Crystal record: SrV2TlO6 (P4/mmm)

The starting structure is that of NaSrNb2O6 (Cmmm), with Nb replaced by V, and Na replaced by Tl.

VASP relaxed the atoms and the lattice in PBE+U, with PBE PAW potentials (O, V_pv, Sr_sv, Tl_d), a 520 eV cutoff, Gaussian smearing of 0.05 eV, U = 3.25 eV on V d and 4×4×6 k-points along the computed cell's own vectors. r2SCAN was run once at that geometry, with no U, from the same starting spins. The spins are collinear and spin–orbit coupling is left out, so no moment has an orbital part. An atom's moment is the part within a sphere round it, so the atoms' moments needn't add up to the cell's. In a test, such moments on V to Ni lay typically 0.2 to 0.4 μB from measured ordered moments. In a test, a search of spin orders like the one below ended with antiparallel spins for three in four known antiferromagnets, and with parallel ones for seven in eight ferromagnets.

Computing times, on virtual CPUs of a shared Intel Xeon server
Method | k-points | Work | Runs | Total CPU time
PBE+U (VASP) | 4×4×6 | 1 cell of 10 atoms, relaxed | 7 | 2.4 h
r2SCAN (VASP) | 4×4×6 | 1 cell of 10 atoms, fixed geometry | 1 | 8.2 min
A total includes any relaxation, mostly from another method's geometry, and further runs for band edges, spin states, other properties or references, whose cells and meshes can differ.

A machine-learned potential finds that the relaxed structure, once disturbed, distorts and gains about 23 meV per atom or more. In a metal, r2SCAN tends to overstate moments. The PBE+U formation energy is against the pure elements, each relaxed by the same method but with no U on V. It includes the fitted corrections of Wang et al. (2021) that the Materials Project uses: −0.687 eV for each O and −1.700 eV for each V. In a test on known compounds, such values lay typically 0.05 eV per atom from measured enthalpies, and over 0.18 in one case of ten. It doesn't show whether the crystal is stable against other compounds.

The crystal is tetragonal, P4/mmm (No. 123), with a = 5.519 Å, c = 3.930 Å. These and the sites are of the conventional cell, and the computed one has 10 atoms.

Element | Site | Position | Spin moment in PBE+U (μB) | Spin moment in r2SCAN (μB)
O | 4j | 0.2424, 0.2424, 0 | −0.08 | −0.07
O | 2e | 0, 1/2, 1/2 | −0.11 | −0.06
V | 2f | 0, 1/2, 0 | 0.90 | 0.75
Sr | 1b | 0, 0, 1/2 | 0.00 | 0.00
Tl | 1d | 1/2, 1/2, 1/2 | −0.09 | −0.06

Property | Method and value
Net spin moment of the 10-atom cell | PBE+U gives 1.17 μB, r2SCAN gives 1.09 μB
Formation energy | PBE+U gives −2.332 eV/atom
Volume | PBE+U gives 11.97 Å³ per atom

In PBE+U the state given has parallel spins, and no gap or one of under 0.1 eV. Its spins started with sizes of 3 μB on V. The crystal was first relaxed from a start with parallel spins, and two other patterns of signs were then tried at that geometry. The first state is the one given. The nearest other had antiparallel spins that cancel, and lay 100 meV per atom of V above it. An order that wasn't tried may lie lower. The relaxation kept the symmetry of the atoms and their starting spins. Any distortions of under 0.02 Å were then averaged out. The crystal started in the space group Cmmm and ended in P4/mmm.